Relaxed structures: Mn2AuC

In Mn2AuC, a fraction x of the Mn atoms was replaced by Fe. Every composition used one cell of 8 atoms with 4 of these sites, and the atoms and the lattice relaxed.

Mn2AuC (C2/m), spin-polarized, relaxed in r2SCAN:
{"group": "C2/m", "cell": {"a": 5.062, "b": 2.928, "c": 6.8, "beta": 104.53}, "sites": [["Au", "2a", 0, 0, 0], ["C", "2d", 0, 0.5, 0.5], ["Mn", "4i", 0.2218, 0, 0.6631]]}

Mn2AuC (C2/m), spin-polarized, relaxed in PBEsol:
{"group": "C2/m", "cell": {"a": 4.979, "b": 2.883, "c": 6.676, "beta": 104.56}, "sites": [["Au", "2a", 0, 0, 0], ["C", "2d", 0, 0.5, 0.5], ["Mn", "4i", 0.2198, 0, 0.6579]]}

Mn2AuC (C2/m), spin-polarized, relaxed in HSE06:
{"group": "C2/m", "cell": {"a": 5.182, "b": 2.985, "c": 6.932, "beta": 104.45}, "sites": [["Au", "2a", 0, 0, 0], ["C", "2d", 0, 0.5, 0.5], ["Mn", "4i", 0.2237, 0, 0.6713]]}

Mn2AuC (C2/m), spin-polarized, relaxed in HSE12:
{"group": "C2/m", "cell": {"a": 5.214, "b": 2.997, "c": 6.965, "beta": 104.42}, "sites": [["Au", "2a", 0, 0, 0], ["C", "2d", 0, 0.5, 0.5], ["Mn", "4i", 0.2241, 0, 0.6729]]}

Mn3FeAu2C2 (Pm), spin-polarized, relaxed in PBEsol:
{"group": "Pm", "cell": {"a": 4.989, "b": 2.88, "c": 6.621, "beta": 104.61}, "sites": [["Au", "1a", 0.997, 0, 0.9991], ["Au", "1b", 0.5022, 0.5, 0.0022], ["C", "1a", 0.4982, 0, 0.4984], ["C", "1b", 0.0014, 0.5, 0.5], ["Fe", "1a", 0.7839, 0, 0.3479], ["Mn", "1a", 0.2202, 0, 0.6593], ["Mn", "1b", 0.2783, 0.5, 0.3394], ["Mn", "1b", 0.7187, 0.5, 0.6536]]}

MnFeAuC (P2/m), spin-polarized, relaxed in PBEsol:
{"group": "P2/m", "cell": {"a": 4.967, "b": 2.867, "c": 6.6, "beta": 104.45}, "sites": [["Au", "1a", 0, 0, 0], ["Au", "1e", 0.5, 0.5, 0], ["C", "1f", 0, 0.5, 0.5], ["C", "1g", 0.5, 0, 0.5], ["Fe", "2m", 0.2176, 0, 0.6543], ["Mn", "2n", 0.2802, 0.5, 0.3436]]}

MnFeAuC (P2/m), spin-polarized, relaxed in HSE06 (doubtful):
{"group": "P2/m", "cell": {"a": 5.101, "b": 2.941, "c": 6.887, "beta": 104.2}, "sites": [["Au", "1a", 0, 0, 0], ["Au", "1e", 0.5, 0.5, 0], ["C", "1f", 0, 0.5, 0.5], ["C", "1g", 0.5, 0, 0.5], ["Fe", "2m", 0.216, 0, 0.6583], ["Mn", "2n", 0.2817, 0.5, 0.3259]]}

MnFeAuC (P2/m), spin-polarized, relaxed in HSE12 (doubtful):
{"group": "P2/m", "cell": {"a": 5.142, "b": 2.994, "c": 7.037, "beta": 104.61}, "sites": [["Au", "1a", 0, 0, 0], ["Au", "1e", 0.5, 0.5, 0], ["C", "1f", 0, 0.5, 0.5], ["C", "1g", 0.5, 0, 0.5], ["Fe", "2m", 0.221, 0, 0.6658], ["Mn", "2n", 0.2783, 0.5, 0.3231]]}

MnFe3Au2C2 (Pm), spin-polarized, relaxed in PBEsol:
{"group": "Pm", "cell": {"a": 4.958, "b": 2.862, "c": 6.564, "beta": 104.55}, "sites": [["Au", "1a", 0.0007, 0, 0.0011], ["Au", "1b", 0.4996, 0.5, 0], ["C", "1a", 0.4997, 0, 0.4973], ["C", "1b", 0.9991, 0.5, 0.4992], ["Fe", "1a", 0.218, 0, 0.6518], ["Fe", "1a", 0.7838, 0, 0.3452], ["Fe", "1b", 0.2808, 0.5, 0.3482], ["Mn", "1b", 0.7183, 0.5, 0.6571]]}

Fe2AuC (C2/m), spin-polarized, relaxed in r2SCAN:
{"group": "C2/m", "cell": {"a": 4.967, "b": 2.867, "c": 6.656, "beta": 104.42}, "sites": [["Au", "2a", 0, 0, 0], ["C", "2d", 0, 0.5, 0.5], ["Fe", "4i", 0.2183, 0, 0.6546]]}

Fe2AuC (C2/m), spin-polarized, relaxed in PBEsol:
{"group": "C2/m", "cell": {"a": 4.943, "b": 2.855, "c": 6.537, "beta": 104.6}, "sites": [["Au", "2a", 0, 0, 0], ["C", "2d", 0, 0.5, 0.5], ["Fe", "4i", 0.2175, 0, 0.6526]]}
